Crystal record: Pb4S2SeTe (P2/m)

The starting structure is that of PbTe (Fm-3m), with 1/2 of the Te replaced by S and 1/4 of the Te replaced by Se in one ordered arrangement.

Method
Structure relaxed by PBE in our DFT code. Also run on that structure: mBJ (VASP). Relaxed separately: the machine-learned potential MACE-MPA-0.

Computing times, on virtual CPUs of a shared Intel Xeon (Granite Rapids) server
Method | k-points | One run
PBE (our DFT code) | 4×6×4 | 81 s on 1 CPU
mBJ (VASP) | 4×6×4 | not given
B3LYP (PySCF) | 2×3×2 | not given
MACE-MPA-0 | n/a | under 1 s on 1 CPU
One run is the wall time to compute the 8-atom cell from scratch, at fixed geometry with those k-points, plus any analysis of its bands, orbitals and charges, which differs between methods.

Spin-orbit coupling is left out of the properties listed below, though the crystal holds Pb and Te. The formation energy's elemental references include the S8 molecule.

Structure
{"space_group": "P2/m (No. 10)", "abc_angstrom": [7.596, 4.385, 7.599], "angles": [90, 109.48, 90], "sites": [["S", "1g", 0.5, 0, 0.5], ["S", "1f", 0, 0.5, 0.5], ["Se", "1a", 0, 0, 0], ["Te", "1e", 0.5, 0.5, 0], ["Pb", "2m", 0.2365, 0, 0.7296], ["Pb", "2n", 0.2483, 0.5, 0.2644]]}

Properties
Property | PBE | mBJ | MACE-MPA-0
Band gap (eV) | 0.32 | 0.91 | n/a
Formation energy (eV/atom) | −0.502 | n/a | −0.502
Volume per atom (Å³) | 29.83 | n/a | 30.05
Bulk modulus (GPa) | 47 | n/a | 43
Shear modulus (GPa) | 27 | n/a | 22
Debye temperature from elasticity (K) | 200 | n/a | 181

In PBE the gap is nearly direct; the valence edge is mainly S p, Te p and Pb s; the conduction edge is mainly Pb p. Local-orbital PBEsol in the program CP2K disagrees on the band gap, giving 0.00 eV.

Stability
The polar vibrations of monochalcogenides of Ge, Sn or Pb are sensitive to the pseudopotential, the basis and, with a narrow gap or none, the k-mesh. Under one functional, two programs can differ on them by tens of cm⁻¹, and even on whether the cell is stable, so a difference between methods needn't come from the functional. At 0 K, PBE finds it unstable, with imaginary vibration at the zone centre (down to 28i cm⁻¹), though local-orbital PBEsol in the program CP2K finds no imaginary vibration at the zone centre.